Relaxed structures: RuNi2Al3

Films of RuNi2Al3 with (101) faces were cut to different thicknesses. Each has the bulk's composition, and bare surfaces. Indices refer to the conventional cell of the ordered crystal (P4/mmm). On the cubic axes of the simpler crystal in which Ni and Ru aren't told apart, (101) is of the type {310}. The in-plane lattice was held at the bulk's, and all atoms relaxed.

The (101) surface of RuNi2Al3 (P4/mmm), 5.6 Å film, relaxed in r2SCAN:
12
Lattice="8.9022 0 0 0 2.9678 0 0 0 17.7005" pbc="T T F"
Al 0.747 1.484 6.619
Ni 5.302 0 6.817
Ru 7.883 0 7.375
Al 3.522 1.484 7.446
Ni 1.769 0 8.31
Al 6.103 1.484 8.496
Al 8.736 1.484 9.205
Ni 4.168 0 9.39
Ru 6.956 0 10.326
Al 2.415 1.484 10.254
Ni 0.635 0 10.884
Al 5.19 1.484 11.081

The (101) surface of RuNi2Al3 (P4/mmm), 5.6 Å film, relaxed in PBEsol:
12
Lattice="8.8905 0 0 0 2.9642 0 0 0 17.7005" pbc="T T F"
Al 0.751 1.482 6.617
Ni 5.305 0 6.81
Ru 7.872 0 7.379
Al 3.514 1.482 7.428
Ni 1.77 0 8.323
Al 6.092 1.482 8.488
Al 8.728 1.482 9.212
Ni 4.159 0 9.378
Ru 6.947 0 10.322
Al 2.415 1.482 10.273
Ni 0.624 0 10.89
Al 5.178 1.482 11.084

The (101) surface of RuNi2Al3 (P4/mmm), 8.4 Å film, relaxed in r2SCAN:
18
Lattice="8.9022 0 0 0 2.9678 0 0 0 20.4952" pbc="T T F"
Ni 5.256 0 6.75
Al 0.748 1.484 6.677
Ru 7.881 0 7.419
Al 3.496 1.484 7.431
Ni 1.75 0 8.383
Al 6.064 1.484 8.412
Al 8.743 1.484 9.28
Ni 4.21 0 9.362
Ru 6.925 0 10.248
Al 2.474 1.484 10.248
Ni 0.738 0 11.133
Al 5.107 1.484 11.216
Ni 3.199 0 12.112
Al 7.786 1.484 12.083
Ru 5.969 0 13.076
Al 1.452 1.484 13.064
Ni 8.595 0 13.745
Al 4.2 1.484 13.818

The (101) surface of RuNi2Al3 (P4/mmm), 8.4 Å film, relaxed in PBEsol:
18
Lattice="8.8905 0 0 0 2.9642 0 0 0 20.4952" pbc="T T F"
Ni 5.26 0 6.747
Al 0.744 1.482 6.673
Ru 7.865 0 7.434
Al 3.488 1.482 7.41
Ni 1.748 0 8.389
Al 6.049 1.482 8.414
Al 8.742 1.482 9.29
Ni 4.202 0 9.355
Ru 6.916 0 10.248
Al 2.471 1.482 10.248
Ni 0.74 0 11.14
Al 5.091 1.482 11.205
Ni 3.194 0 12.107
Al 7.784 1.482 12.081
Ru 5.967 0 13.062
Al 1.454 1.482 13.085
Ni 8.572 0 13.748
Al 4.198 1.482 13.822

The (101) surface of RuNi2Al3 (P4/mmm), 11.2 Å film, relaxed in r2SCAN:
24
Lattice="8.9022 0 0 0 2.9678 0 0 0 23.2899" pbc="T T F"
Ni 5.266 0 6.749
Al 0.75 1.484 6.667
Ru 7.883 0 7.41
Al 3.499 1.484 7.422
Ni 1.743 0 8.389
Al 6.07 1.484 8.42
Ni 4.197 0 9.344
Al 8.74 1.484 9.277
Ru 6.938 0 10.26
Al 2.465 1.484 10.254
Ni 0.718 0 11.179
Al 5.085 1.484 11.168
Ni 3.242 0 12.111
Al 7.777 1.484 12.122
Ru 5.924 0 13.03
Al 1.495 1.484 13.036
Ni 8.665 0 13.946
Al 4.123 1.484 14.013
Ni 2.217 0 14.901
Al 6.792 1.484 14.87
Ru 4.979 0 15.88
Al 0.461 1.484 15.868
Ni 7.596 0 16.541
Al 3.21 1.484 16.623

The (101) surface of RuNi2Al3 (P4/mmm), 11.2 Å film, relaxed in PBEsol:
24
Lattice="8.8905 0 0 0 2.9642 0 0 0 23.2899" pbc="T T F"
Al 0.744 1.482 6.664
Ni 5.272 0 6.755
Ru 7.865 0 7.426
Al 3.491 1.482 7.403
Ni 1.743 0 8.391
Al 6.057 1.482 8.428
Ni 4.189 0 9.337
Al 8.735 1.482 9.287
Ru 6.93 0 10.267
Al 2.461 1.482 10.252
Ni 0.716 0 11.182
Al 5.071 1.482 11.163
Ni 3.239 0 12.108
Al 7.774 1.482 12.127
Ru 5.916 0 13.023
Al 1.494 1.482 13.038
Ni 8.656 0 13.953
Al 4.11 1.482 14.003
Ni 2.212 0 14.899
Al 6.788 1.482 14.862
Ru 4.98 0 15.864
Al 0.463 1.482 15.887
Ni 7.574 0 16.535
Al 3.211 1.482 16.626
